Relaxed structures: NiAl

In NiAl, one Al atom in 16 was replaced by Li, In or Pb. All runs used one cell of 32 atoms, in which the atoms and the lattice relaxed.

Li substituting for Al in NiAl (Pm-3m), 1 in 16, relaxed in PBE (VASP):
{"group": "Fm-3m", "cell": {"a": 11.56}, "sites": [["Al", "4b", 0, 0, 0.5], ["Al", "8c", 0.25, 0.25, 0.25], ["Al", "24d", 0, 0.25, 0.25], ["Al", "24e", 0, 0, 0.2473], ["Li", "4a", 0, 0, 0], ["Ni", "32f", 0.1247, 0.1247, 0.3753], ["Ni", "32f", 0.1265, 0.1265, 0.1265]]}

In substituting for Al in NiAl (Pm-3m), 1 in 16, relaxed in PBE (VASP):
{"group": "Fm-3m", "cell": {"a": 11.647}, "sites": [["Al", "4b", 0, 0, 0.5], ["Al", "8c", 0.25, 0.25, 0.25], ["Al", "24d", 0, 0.25, 0.25], ["Al", "24e", 0, 0, 0.2521], ["In", "4a", 0, 0, 0], ["Ni", "32f", 0.1248, 0.1248, 0.3752], ["Ni", "32f", 0.1292, 0.1292, 0.1292]]}

Pb substituting for Al in NiAl (Pm-3m), 1 in 16, relaxed in PBE (VASP):
{"group": "Fm-3m", "cell": {"a": 11.687}, "sites": [["Al", "4b", 0, 0, 0.5], ["Al", "8c", 0.25, 0.25, 0.25], ["Al", "24d", 0, 0.25, 0.25], ["Al", "24e", 0, 0, 0.2552], ["Ni", "32f", 0.125, 0.125, 0.375], ["Ni", "32f", 0.1302, 0.1302, 0.1302], ["Pb", "4a", 0, 0, 0]]}
